Crystal record: Ca2Fe2O4BrCl (Cm)

This crystal was built from CaFeO2Cl (C2/m) by replacing 50% of the Cl by Br in an ordered pattern.

Method
The geometry is from r2SCAN (VASP, 520 eV cutoff) under symmetry constraints. Single-point runs followed with the hybrid HSE06 (VASP).

Computing times, on virtual CPUs of a shared Intel Xeon server
Method | k-points | One run
r2SCAN (VASP) | 9×9×4 | not given
r2SCAN (GPAW) | 9×9×4 | 16 min on 8 CPUs
MS-B86bl (VASP) | 9×9×4 | not given
HSE06 (VASP) | 5×5×2 | not given
PBEsol+DMFT (w2dynamics) | 10×10×4 | not given
One run is the wall time to compute the 10-atom cell from scratch, at fixed geometry with those k-points, plus any analysis of its bands, orbitals and charges, which differs between methods. DMFT's k-points and times are for primitive cells, which can have fewer atoms, and one run covers its bands and all the iterations of its loop.

The formation energy's elemental references include the Br2 molecule. The spins were started parallel, and another order may lie lower.

Structure
The crystal is monoclinic (Cm). Its primitive cell in JSON:
{"lattice_angstrom": [[5.0717, -1.9177, -0.0144], [5.0717, 1.9177, -0.0144], [-2.0912, 0.0, 8.6782]], "species": ["O", "O", "O", "O", "Br", "Cl", "Ca", "Ca", "Fe", "Fe"], "fractional": [[0.1867, 0.1867, 0.0583], [0.815, 0.815, 0.9422], [0.4781, 0.4781, 0.8424], [0.5231, 0.5231, 0.1579], [0.1602, 0.1602, 0.6261], [0.8329, 0.8329, 0.3748], [0.1093, 0.1093, 0.2863], [0.893, 0.893, 0.7119], [0.3625, 0.3625, 0.0013], [0.6391, 0.6391, 0.9988]]}

Properties
Band gap (eV): r2SCAN gives 0.84, HSE06 gives 2.82
Formation energy (eV/atom): r2SCAN gives −2.273
Spin moment per atom (μB): r2SCAN gives 1.00, HSE06 gives 1.00
Volume per atom (Å³): r2SCAN gives 16.87

In r2SCAN the valence edge is mainly O p and Fe d; the conduction edge is mainly Fe d. Local-orbital PBEsol in the program SIESTA disagrees on the band gap, giving 0.00 eV. PBEsol in the program VASP disagrees on the band gap, giving 0.00 eV. Dynamical mean-field theory (PBEsol+DMFT in w2dynamics; U = 7.2 eV and J = 0.82 eV on Fe d; a static U of 3 eV on Br p and 4 eV on Cl p and 8 eV on O p) describes the paramagnet at 600 K. Such results depend on U and J, and a gap is typically 0.6 eV off. The paramagnet is an insulator, whose states are 41% Fe d just below the gap and 94% just above. It has a gap of about 4.1 eV and unscreened d moments of up to 4.7 μB.

Stability
At 0 K, the machine-learned potential CHGNet 0.3.0 finds no imaginary vibration in a supercell of 40 atoms. Its r2SCAN energy of mixing from CaFeO2Cl and CaFeO2Br in the C2/m structure is +3 meV/atom.